Triclinic MnC2N2Se2 from first principles

This crystal was derived from CuC2N2S2 (P-1) by replacing S by Se, then replacing Cu by Mn.

Method
We optimised the atoms and lattice with plane-wave r2SCAN+rVV10 in our DFT code, keeping the symmetry. We then ran the hybrid HSE06 (our DFT code) on the result. For comparison we relaxed it with rVV10 (our DFT code).

Computing times, on virtual CPUs of a shared AMD EPYC server
Method | k-points | One run
r2SCAN+rVV10 (our DFT code) | 9×7×6 | 2.4 min on 2 CPUs
rVV10 (our DFT code) | 9×7×6 | 2.6 min on 2 CPUs
r2SCAN+rVV10 (our DFT code, second run) | 9×7×6 | 2.7 min on 2 CPUs
mTASK (VASP) | 9×7×6 | not given
HSE06 (our DFT code) | 5×4×3 | 2 min on 2 CPUs
PBEsol+DMFT (w2dynamics) | 10×6×6 | not given
One run is the wall time to compute the 7-atom cell from scratch, at fixed geometry with those k-points, plus any analysis of its bands, orbitals and charges, which differs between methods. DMFT's k-points and times are for primitive cells, which can have fewer atoms, and one run covers its bands and all the iterations of its loop.

To within 0.02 Å, the relaxed crystal has the higher symmetry C2/m. In a test of crystals so near a higher symmetry, about one in twenty had stopped over 1 meV per atom short of its minimum. The formation energy's elemental references include diamond-cubic C and antiferromagnetic fcc Mn. Bulk MnC2N2Se2 was computed with parallel spins. At its relaxed geometry under rVV10, the lower of two antiparallel starts ends about 60 meV per magnetic atom lower, so the moment, gap and stability given are not the ground state's.

Structure
The crystal is triclinic (P-1). Its primitive cell in extended XYZ format, in Å:
7
Lattice="3.9978 0.1099 -0.1925 1.8478 5.5044 -0.1282 0.266 1.1294 6.1469" pbc="T T T"
C 2.131 3.713 4.713
C 3.981 3.031 1.113
N 2.116 4.831 5.045
N 3.995 1.913 0.781
Se 2.155 1.993 4.231
Se 3.957 4.751 1.595
Mn 0 0 0

Properties
Property | r2SCAN+rVV10 | HSE06 | rVV10
Band gap (eV) | 1.70 | 2.80 | 0.66
Formation energy (eV/atom) | 0.020 | n/a | 0.158
Spin moment per atom (μB) | 0.71 | 0.71 | 0.71
Volume per atom (Å³) | 19.21 | n/a | 19.54
Bulk modulus (GPa) | n/a | n/a | 22
Shear modulus (GPa) | n/a | n/a | 10

In r2SCAN+rVV10 the valence edge is mainly Mn d and Se p. Dynamical mean-field theory (PBEsol+DMFT in w2dynamics; U = 6.8 eV and J = 0.76 eV on Mn d; a static U of 6 eV on N p and 3 eV on Se p) describes the paramagnet at 600 K. Such results depend on U and J, and a gap is typically 0.6 eV off. The paramagnet is an insulator, whose states are 39% Mn d just below the gap and 22% just above. It has a gap of about 3.0 eV and unscreened d moments of up to 4.8 μB.

Stability
At 0 K, r2SCAN+rVV10 finds no imaginary vibration at the zone centre.